Relaxed structures: HfZr2VN4

In HfZr2VN4, the spins of the V atoms were started parallel, alternating in sign from one plane of V to the next, or absent. Indices refer to the conventional cell of the ordered crystal (Pmm2). The atoms, the lattice and the sizes of the moments relaxed in each state.

HfZr2VN4 (Pmm2), spins ferromagnetic, relaxed in PBE (VASP):
{"group": "Pmm2", "cell": {"a": 3.18, "b": 4.515, "c": 6.33}, "sites": [["Hf", "1b", 0, 0.5, 0.9931], ["N", "1a", 0, 0, 0.5106], ["N", "1a", 0, 0, 0.9906], ["N", "1d", 0.5, 0.5, 0.2444], ["N", "1d", 0.5, 0.5, 0.757], ["V", "1c", 0.5, 0, 0.7445], ["Zr", "1b", 0, 0.5, 0.5074], ["Zr", "1c", 0.5, 0, 0.2524]]}

HfZr2VN4 (Pmm2), spins alternating (001) planes, relaxed in PBE (VASP):
{"group": "Pmm2", "cell": {"a": 3.18, "b": 4.51, "c": 6.337}, "sites": [["Hf", "1b", 0, 0.5, 0.9929], ["N", "1a", 0, 0, 0.5104], ["N", "1a", 0, 0, 0.9914], ["N", "1d", 0.5, 0.5, 0.2445], ["N", "1d", 0.5, 0.5, 0.7577], ["V", "1c", 0.5, 0, 0.7417], ["Zr", "1b", 0, 0.5, 0.508], ["Zr", "1c", 0.5, 0, 0.2535]]}

HfZr2VN4 (Pmm2), spins alternating (010) planes, relaxed in PBE (VASP):
{"group": "Pmm2", "cell": {"a": 3.194, "b": 4.505, "c": 6.326}, "sites": [["Hf", "1b", 0, 0.5, 0.9941], ["N", "1a", 0, 0, 0.5116], ["N", "1a", 0, 0, 0.9902], ["N", "1d", 0.5, 0.5, 0.2437], ["N", "1d", 0.5, 0.5, 0.7564], ["V", "1c", 0.5, 0, 0.7459], ["Zr", "1b", 0, 0.5, 0.5056], ["Zr", "1c", 0.5, 0, 0.2524]]}

HfZr2VN4 (Pmm2), spins alternating (100) planes, relaxed in PBE (VASP):
{"group": "Pmm2", "cell": {"a": 3.182, "b": 4.523, "c": 6.325}, "sites": [["Hf", "1b", 0, 0.5, 0.9937], ["N", "1a", 0, 0, 0.5095], ["N", "1a", 0, 0, 0.9914], ["N", "1d", 0.5, 0.5, 0.2444], ["N", "1d", 0.5, 0.5, 0.7572], ["V", "1c", 0.5, 0, 0.744], ["Zr", "1b", 0, 0.5, 0.5067], ["Zr", "1c", 0.5, 0, 0.2531]]}

HfZr2VN4 (Pmm2), no spin, relaxed in PBE (VASP):
{"group": "Pmm2", "cell": {"a": 3.173, "b": 4.5, "c": 6.329}, "sites": [["Hf", "1b", 0, 0.5, 0.9927], ["N", "1a", 0, 0, 0.5108], ["N", "1a", 0, 0, 0.9923], ["N", "1d", 0.5, 0.5, 0.2448], ["N", "1d", 0.5, 0.5, 0.7589], ["V", "1c", 0.5, 0, 0.7355], ["Zr", "1b", 0, 0.5, 0.5101], ["Zr", "1c", 0.5, 0, 0.2549]]}
